CuNi3O2F6 (P21/c)

The starting structure is that of LiV3O2F6 (P21/c), with V replaced by Ni, and Li replaced by Cu.

VASP relaxed the atoms and the lattice in PBE+U, with PBE PAW potentials (O, F, Ni_pv, Cu), a 520 eV cutoff, Gaussian smearing of 0.05 eV, U = 6.2 eV on Ni d and 4×5×2 k-points along the computed cell's own vectors. r2SCAN was run once at that geometry, with no U, from the same starting spins. The spins are collinear and spin–orbit coupling is left out, so no moment has an orbital part. An atom's moment is the part within a sphere round it, so the atoms' moments needn't add up to the cell's. In a test, such moments on V to Ni lay typically 0.2 to 0.4 μB from measured ordered moments. In a test, a search of spin orders like the one below ended with antiparallel spins for three in four known antiferromagnets, and with parallel ones for seven in eight ferromagnets.

Computing times, on virtual CPUs of a shared server
Method | k-points | Work | Runs | Total CPU time
PBE+U (VASP) | 4×5×2 | 1 cell of 24 atoms, relaxed | 15 | 36 h
r2SCAN (VASP) | 4×5×2 | 1 cell of 24 atoms, fixed geometry | 1 | 8.6 h
A total includes any relaxation, mostly from another method's geometry, and further runs for band edges, spin states, other properties or references, whose cells and meshes can differ.

In a metal, r2SCAN tends to overstate moments. The PBE+U formation energy is against the pure elements, each relaxed by the same method but with no U on Ni. It includes the fitted corrections of Wang et al. (2021) that the Materials Project uses: −0.687 eV for each O, −0.462 eV for each F and −2.541 eV for each Ni. In a test on known compounds, such values lay typically 0.05 eV per atom from measured enthalpies, and over 0.18 in one case of ten. It doesn't show whether the crystal is stable against other compounds.

The crystal is monoclinic, P21/c (No. 14), with a = 5.603 Å, b = 4.677 Å, c = 10.487 Å, β = 96.5°. These and the sites are of the conventional cell, and the computed one has 24 atoms.

Element | Site | Position | Spin moment in PBE+U (μB) | Spin moment in r2SCAN (μB)
O | 4e | 0.5202, 0.3250, 0.1728 | 0.66 | 0.77
F | 4e | 0.2713, 0.3115, 0.4252 | 0.00 | 0.12
F | 4e | 0.2207, 0.7126, 0.0723 | −0.02 | 0.13
F | 4e | 0.0239, 0.2148, 0.1792 | 0.03 | 0.10
Ni | 2d | 1/2, 0, 1/2 | 1.85 | 1.86
Ni | 4e | 0.7378, 0.0224, 0.2483 | 1.87 | 1.88
Cu | 2a | 0, 0, 0 | −0.80 | 0.82

Net spin moment of the 24-atom cell: PBE+U gives 12.89 μB, r2SCAN gives 18.00 μB
Formation energy: PBE+U gives −1.726 eV/atom
Volume: PBE+U gives 11.38 Å³ per atom

In PBE+U the state given has antiparallel spins that don't cancel, and no gap or one of under 0.1 eV. Its spins started with sizes of 1 μB on Ni and 1 μB on Cu. The crystal was first relaxed from a start with parallel spins, and two other patterns of signs were then tried at that geometry. The first state is the one given. The nearest other had antiparallel spins that cancel, and lay 105 meV per atom of Cu or Ni above it. An order that wasn't tried may lie lower. The relaxation kept the symmetry of the atoms and their starting spins. Any distortions of under 0.02 Å were then averaged out. r2SCAN reached another spin state than PBE+U did.